Relaxed structures: C5H4N2O3S2

In C5H4N2O3S2, every S atom was replaced by Se or Te. Each began in the structure of C5H4N2O3S2, and the atoms and the lattice relaxed within its symmetry.

C5H4N2O3Se2 (P-1), relaxed in rVV10 (our DFT code):
{"group": "P-1", "cell": {"a": 5.921, "b": 7.46, "c": 9.291, "alpha": 103.11, "beta": 99.68, "gamma": 104.42}, "sites": [["C", "2i", 0.0077, 0.2686, 0.6383], ["C", "2i", 0.0105, 0.5416, 0.2732], ["C", "2i", 0.1076, 0.6472, 0.7435], ["C", "2i", 0.245, 0.3382, 0.0806], ["C", "2i", 0.3173, 0.7316, 0.683], ["H", "2i", 0.1741, 0.1296, 0.495], ["H", "2i", 0.2864, 0.3883, 0.5515], ["H", "2i", 0.3915, 0.0106, 0.8295], ["H", "2i", 0.4327, 0.0155, 0.3029], ["N", "2i", 0.1734, 0.2621, 0.5583], ["N", "2i", 0.4273, 0.9242, 0.7397], ["O", "2i", 0.1443, 0.8829, 0.3577], ["O", "2i", 0.3669, 0.2848, 0.996], ["O", "2i", 0.3892, 0.6333, 0.5831], ["Se", "2i", 0.0135, 0.1597, 0.1481], ["Se", "2i", 0.2686, 0.6037, 0.175]]}

C5H4N2O3Se2 (P-1), held on the lattice of C5H4N2O3S2, relaxed in HSE06+D3 (VASP):
{"group": "P-1", "cell": {"a": 5.792, "b": 7.382, "c": 9.174, "alpha": 104.61, "beta": 99.07, "gamma": 104.6}, "sites": [["C", "2i", 0.0095, 0.5395, 0.2724], ["C", "2i", 0.0104, 0.2684, 0.6372], ["C", "2i", 0.1079, 0.6502, 0.7444], ["C", "2i", 0.2445, 0.3347, 0.081], ["C", "2i", 0.3193, 0.7354, 0.6829], ["H", "2i", 0.1783, 0.1276, 0.4913], ["H", "2i", 0.2898, 0.389, 0.5497], ["H", "2i", 0.3892, 0.0181, 0.8308], ["H", "2i", 0.4321, 0.0096, 0.3027], ["N", "2i", 0.1764, 0.2616, 0.5558], ["N", "2i", 0.4269, 0.9296, 0.7404], ["O", "2i", 0.1429, 0.8827, 0.3578], ["O", "2i", 0.3699, 0.2801, 0.9955], ["O", "2i", 0.3922, 0.6343, 0.5821], ["Se", "2i", 0.0137, 0.1583, 0.1456], ["Se", "2i", 0.2665, 0.5991, 0.1738]]}

C5H4N2O3Se2 (P-1), held on the lattice of C5H4N2O3S2, relaxed in rVV10 (our DFT code):
{"group": "P-1", "cell": {"a": 5.759, "b": 7.341, "c": 9.024, "alpha": 103.28, "beta": 100.79, "gamma": 103.88}, "sites": [["C", "2i", 0.0079, 0.54, 0.2716], ["C", "2i", 0.0122, 0.2685, 0.6386], ["C", "2i", 0.1097, 0.6509, 0.7441], ["C", "2i", 0.2465, 0.3339, 0.0769], ["C", "2i", 0.3208, 0.7368, 0.6822], ["H", "2i", 0.182, 0.1253, 0.4934], ["H", "2i", 0.2968, 0.3884, 0.5514], ["H", "2i", 0.3902, 0.0217, 0.8301], ["H", "2i", 0.4308, 0.0057, 0.3055], ["N", "2i", 0.1821, 0.2607, 0.5585], ["N", "2i", 0.4277, 0.933, 0.7385], ["O", "2i", 0.1443, 0.8851, 0.3587], ["O", "2i", 0.3702, 0.2788, 0.9894], ["O", "2i", 0.3968, 0.6364, 0.5813], ["Se", "2i", 0.0177, 0.1543, 0.1482], ["Se", "2i", 0.2699, 0.6025, 0.1722]]}

C5H4N2O3Se2 (P-1), held on the lattice of C5H4N2O3S2, relaxed in r2SCAN+D3(BJ) (our DFT code):
{"group": "P-1", "cell": {"a": 5.737, "b": 7.319, "c": 9.012, "alpha": 103.35, "beta": 100.86, "gamma": 104.0}, "sites": [["C", "2i", 0.0082, 0.5403, 0.2721], ["C", "2i", 0.0099, 0.268, 0.6367], ["C", "2i", 0.1116, 0.6506, 0.7456], ["C", "2i", 0.2431, 0.3354, 0.0785], ["C", "2i", 0.3228, 0.7363, 0.6838], ["H", "2i", 0.1773, 0.1274, 0.4907], ["H", "2i", 0.2915, 0.3897, 0.5499], ["H", "2i", 0.3908, 0.0205, 0.8296], ["H", "2i", 0.4295, 0.0078, 0.3037], ["N", "2i", 0.1764, 0.2618, 0.555], ["N", "2i", 0.4292, 0.9317, 0.7397], ["O", "2i", 0.1441, 0.8842, 0.3597], ["O", "2i", 0.3671, 0.2817, 0.9924], ["O", "2i", 0.398, 0.6362, 0.5841], ["Se", "2i", 0.01, 0.1571, 0.1441], ["Se", "2i", 0.2682, 0.6012, 0.1747]]}
